Relaxed structures: Cd2Hg2SeTe3

Biaxial strain was applied to Cd2Hg2SeTe3 in the (0001) plane. Positive strain is tensile. Indices refer to the conventional cell of the ordered crystal (R3m). The atoms and the rest of the lattice relaxed, so that the only stress is the imposed one.

Cd2Hg2SeTe3 (R3m), -0.75% biaxial strain in the (0001) plane, relaxed in r2SCAN:
{"group": "R3m", "cell": {"a": 4.547, "c": 44.952}, "sites": [["Cd", "3a", 0, 0, 0.2536], ["Cd", "3a", 0, 0, 0.5015], ["Hg", "3a", 0, 0, 0.7493], ["Hg", "3a", 0, 0, 0.9966], ["Se", "3a", 0, 0, 0.3125], ["Te", "3a", 0, 0, 0.0598], ["Te", "3a", 0, 0, 0.5644], ["Te", "3a", 0, 0, 0.8123]]}

Cd2Hg2SeTe3 (R3m), -0.75% biaxial strain in the (0001) plane, relaxed in PBE:
{"group": "R3m", "cell": {"a": 4.597, "c": 45.436}, "sites": [["Cd", "3a", 0, 0, 0.2534], ["Cd", "3a", 0, 0, 0.5016], ["Hg", "3a", 0, 0, 0.7495], ["Hg", "3a", 0, 0, 0.9965], ["Se", "3a", 0, 0, 0.3123], ["Te", "3a", 0, 0, 0.0599], ["Te", "3a", 0, 0, 0.5644], ["Te", "3a", 0, 0, 0.8125]]}

Cd2Hg2SeTe3 (R3m), +0.75% biaxial strain in the (0001) plane, relaxed in r2SCAN:
{"group": "R3m", "cell": {"a": 4.616, "c": 44.394}, "sites": [["Cd", "3a", 0, 0, 0.2532], ["Cd", "3a", 0, 0, 0.5011], ["Hg", "3a", 0, 0, 0.7488], ["Hg", "3a", 0, 0, 0.9961], ["Se", "3a", 0, 0, 0.3129], ["Te", "3a", 0, 0, 0.0603], ["Te", "3a", 0, 0, 0.5649], ["Te", "3a", 0, 0, 0.8128]]}

Cd2Hg2SeTe3 (R3m), +0.75% biaxial strain in the (0001) plane, relaxed in PBE:
{"group": "R3m", "cell": {"a": 4.666, "c": 44.899}, "sites": [["Cd", "3a", 0, 0, 0.4989], ["Cd", "3a", 0, 0, 0.747], ["Hg", "3a", 0, 0, 0.0038], ["Hg", "3a", 0, 0, 0.251], ["Se", "3a", 0, 0, 0.6874], ["Te", "3a", 0, 0, 0.1871], ["Te", "3a", 0, 0, 0.4352], ["Te", "3a", 0, 0, 0.9396]]}

Cd2Hg2SeTe3 (R3m), +1.5% biaxial strain in the (0001) plane, relaxed in r2SCAN:
{"group": "R3m", "cell": {"a": 4.65, "c": 44.106}, "sites": [["Cd", "3a", 0, 0, 0.4991], ["Cd", "3a", 0, 0, 0.747], ["Hg", "3a", 0, 0, 0.0041], ["Hg", "3a", 0, 0, 0.2515], ["Se", "3a", 0, 0, 0.6869], ["Te", "3a", 0, 0, 0.187], ["Te", "3a", 0, 0, 0.4349], ["Te", "3a", 0, 0, 0.9395]]}

Cd2Hg2SeTe3 (R3m), +1.5% biaxial strain in the (0001) plane, relaxed in PBE:
{"group": "R3m", "cell": {"a": 4.701, "c": 44.646}, "sites": [["Cd", "3a", 0, 0, 0.499], ["Cd", "3a", 0, 0, 0.7472], ["Hg", "3a", 0, 0, 0.004], ["Hg", "3a", 0, 0, 0.2513], ["Se", "3a", 0, 0, 0.6872], ["Te", "3a", 0, 0, 0.1869], ["Te", "3a", 0, 0, 0.435], ["Te", "3a", 0, 0, 0.9394]]}

Cd2Hg2SeTe3 (R3m), +1.5% biaxial strain in the (0001) plane, other dimensions held, relaxed in r2SCAN:
{"group": "R3m", "cell": {"a": 4.65, "c": 44.671}, "sites": [["Cd", "3a", 0, 0, 0.4989], ["Cd", "3a", 0, 0, 0.7469], ["Hg", "3a", 0, 0, 0.0038], ["Hg", "3a", 0, 0, 0.2512], ["Se", "3a", 0, 0, 0.6872], ["Te", "3a", 0, 0, 0.1872], ["Te", "3a", 0, 0, 0.4351], ["Te", "3a", 0, 0, 0.9397]]}

Cd2Hg2SeTe3 (R3m), +1.5% biaxial strain in the (0001) plane, other dimensions held, relaxed in PBE:
{"group": "R3m", "cell": {"a": 4.701, "c": 45.156}, "sites": [["Cd", "3a", 0, 0, 0.4989], ["Cd", "3a", 0, 0, 0.7471], ["Hg", "3a", 0, 0, 0.0037], ["Hg", "3a", 0, 0, 0.2511], ["Se", "3a", 0, 0, 0.6875], ["Te", "3a", 0, 0, 0.187], ["Te", "3a", 0, 0, 0.4352], ["Te", "3a", 0, 0, 0.9396]]}
